Relaxed structures: Mg2AsCl

A uniaxial stress strained Mg2AsCl along [0001]. Positive strain is tensile. Indices refer to the conventional cell of the ordered crystal (R3m). The atoms and the rest of the lattice relaxed, so that the only stress is the imposed one.

Mg2AsCl (R3m), relaxed in PBE (VASP):
{"group": "R3m", "cell": {"a": 4.384, "c": 19.728}, "sites": [["As", "3a", 0, 0, 0.6338], ["Cl", "3a", 0, 0, 0.1271], ["Mg", "3a", 0, 0, 0.5083], ["Mg", "3a", 0, 0, 0.9808]]}

Mg2AsCl (R3m), +0.75% uniaxial strain along [0001], relaxed in PBE (VASP):
{"group": "R3m", "cell": {"a": 4.38, "c": 19.876}, "sites": [["As", "3a", 0, 0, 0.6334], ["Cl", "3a", 0, 0, 0.1272], ["Mg", "3a", 0, 0, 0.5088], ["Mg", "3a", 0, 0, 0.9806]]}

Mg2AsCl (R3m), +1.5% uniaxial strain along [0001], relaxed in PBE (VASP):
{"group": "R3m", "cell": {"a": 4.375, "c": 20.024}, "sites": [["As", "3a", 0, 0, 0.367], ["Cl", "3a", 0, 0, 0.8726], ["Mg", "3a", 0, 0, 0.0196], ["Mg", "3a", 0, 0, 0.4908]]}

Mg2AsCl (R3m), +2.25% uniaxial strain along [0001], relaxed in PBE (VASP):
{"group": "R3m", "cell": {"a": 4.372, "c": 20.172}, "sites": [["As", "3a", 0, 0, 0.3674], ["Cl", "3a", 0, 0, 0.8723], ["Mg", "3a", 0, 0, 0.02], ["Mg", "3a", 0, 0, 0.4903]]}

Mg2AsCl (R3m), +2.25% uniaxial strain along [0001], other dimensions held, relaxed in PBE (VASP):
{"group": "R3m", "cell": {"a": 4.384, "c": 20.172}, "sites": [["As", "3a", 0, 0, 0.3674], ["Cl", "3a", 0, 0, 0.8722], ["Mg", "3a", 0, 0, 0.0201], ["Mg", "3a", 0, 0, 0.4904]]}
